Relaxed structures: CdHgS2

In CdHgS2, every Hg atom was replaced by Zn or Pb. Each began in the structure of CdHgS2, and the atoms and the lattice relaxed within its symmetry.

CdHgS2 (P-4m2), relaxed in BLYP (SIESTA):
{"group": "P-4m2", "cell": {"a": 4.325, "c": 6.059}, "sites": [["Cd", "1c", 0.5, 0.5, 0.5], ["Hg", "1a", 0, 0, 0], ["S", "2g", 0, 0.5, 0.2545]]}

CdZnS2 (P-4m2), relaxed in LDA (Quantum ESPRESSO):
{"group": "P-4m2", "cell": {"a": 3.884, "c": 5.594}, "sites": [["Cd", "1c", 0.5, 0.5, 0.5], ["S", "2g", 0, 0.5, 0.224], ["Zn", "1a", 0, 0, 0]]}

CdZnS2 (P-4m2), relaxed in BLYP (SIESTA):
{"group": "P-4m2", "cell": {"a": 4.096, "c": 5.853}, "sites": [["Cd", "1c", 0.5, 0.5, 0.5], ["S", "2g", 0, 0.5, 0.2264], ["Zn", "1a", 0, 0, 0]]}

CdPbS2 (P-4m2), unstable to distortion according to a learned potential, relaxed in LDA (Quantum ESPRESSO):
{"group": "P-4m2", "cell": {"a": 4.254, "c": 6.292}, "sites": [["Cd", "1c", 0.5, 0.5, 0.5], ["Pb", "1a", 0, 0, 0], ["S", "2g", 0, 0.5, 0.2864]]}

CdPbS2 (P-4m2), unstable to distortion according to a learned potential, relaxed in PBE (VASP):
{"group": "P-4m2", "cell": {"a": 4.404, "c": 6.393}, "sites": [["Cd", "1c", 0.5, 0.5, 0.5], ["Pb", "1a", 0, 0, 0], ["S", "2g", 0, 0.5, 0.2842]]}

CdPbS2 (P-4m2), unstable to distortion according to a learned potential, relaxed in BLYP (SIESTA):
{"group": "P-4m2", "cell": {"a": 4.513, "c": 6.527}, "sites": [["Cd", "1c", 0.5, 0.5, 0.5], ["Pb", "1a", 0, 0, 0], ["S", "2g", 0, 0.5, 0.2844]]}

CdPbS2 (P-4m2), held on the lattice of CdHgS2, relaxed in LDA (Quantum ESPRESSO):
{"group": "P-4m2", "cell": {"a": 4.102, "c": 5.776}, "sites": [["Cd", "1c", 0.5, 0.5, 0.5], ["Pb", "1a", 0, 0, 0], ["S", "2g", 0, 0.5, 0.2889]]}

CdPbS2 (P-4m2), held on the lattice of CdHgS2, relaxed in PBE (VASP):
{"group": "P-4m2", "cell": {"a": 4.225, "c": 5.953}, "sites": [["Cd", "1c", 0.5, 0.5, 0.5], ["Pb", "1a", 0, 0, 0], ["S", "2g", 0, 0.5, 0.2877]]}

CdPbS2 (P-4m2), held on the lattice of CdHgS2, relaxed in r2SCAN (GPAW):
{"group": "P-4m2", "cell": {"a": 4.184, "c": 5.896}, "sites": [["Cd", "1c", 0.5, 0.5, 0.5], ["Pb", "1a", 0, 0, 0], ["S", "2g", 0, 0.5, 0.2885]]}

CdPbS2 (P-4m2), held on the lattice of CdHgS2, relaxed in BLYP (SIESTA):
{"group": "P-4m2", "cell": {"a": 4.325, "c": 6.059}, "sites": [["Cd", "1c", 0.5, 0.5, 0.5], ["Pb", "1a", 0, 0, 0], ["S", "2g", 0, 0.5, 0.2883]]}
